Crystal record: Ti7MnGe4 (C2/m)

Ti7MnGe4 was modelled from Mn2Ge (I4/mmm) by replacing 87.5% of the Mn by Ti in an ordered pattern.

How was it computed?
The DFT code relaxed the cell in PBEsol, with the DFT code's soft PAW datasets, plane waves to 420 eV, Gaussian smearing of 0.1 eV. A copy was also relaxed with the machine-learned potential PET-OMat-S and r2SCAN.

Computing times, on virtual CPUs of a shared AMD EPYC server
Method | k-points | One run
PBEsol | 7×7×7 | 78 s on 1 CPU
r2SCAN | 7×7×7 | 90 s on 1 CPU
PET-OMat-S | n/a | under 1 s on 1 CPU
One run is the wall time to compute the 12-atom cell from scratch, at fixed geometry with those k-points, plus any analysis of its bands, orbitals and charges, which differs between methods.

The properties listed below are for a state with no moment on Mn. The formation energy's elemental references include antiferromagnetic fcc Mn. The density of states is a broadened average over interpolated bands, and can be 20% or more from the value at the Fermi level itself.

What does the calculation predict?
Formation energy (eV/atom): PBEsol gives −0.658, PET-OMat-S gives −0.594, r2SCAN gives −0.604
Volume per atom (Å³): PBEsol gives 15.11, PET-OMat-S gives 15.67, r2SCAN gives 15.49
Bulk modulus (GPa): PBEsol gives 148, PET-OMat-S gives 141
Density of states within 0.4 eV of E_F (states/eV per atom): PBEsol gives 0.73, r2SCAN gives 0.69

It has no band gap in PBEsol, and the states at the Fermi level are mainly Ti d.

What is known of its stability?
At 0 K, PBEsol finds no imaginary vibration at the zone centre.

Where are the atoms?
The crystal is monoclinic (C2/m). Its primitive cell in extended XYZ format, in Å:
12
Lattice="3.7511 3.4273 0 3.755 -3.4315 0 -1.8755 -1.7136 -7.046" pbc="T T T"
Ti 3.752 1.713 0
Ti 3.754 -1.717 0
Ti 5.63 -0.003 0
Ti 5.574 -1.721 -4.521
Ti 1.934 -1.713 -4.521
Ti 3.809 0.001 -2.525
Ti 3.699 -3.434 -2.525
Mn 1.877 -0.001 0
Ge 1.871 1.636 -1.915
Ge 1.882 -1.638 -1.915
Ge 3.758 0.075 -5.131
Ge -0.005 -0.077 -5.131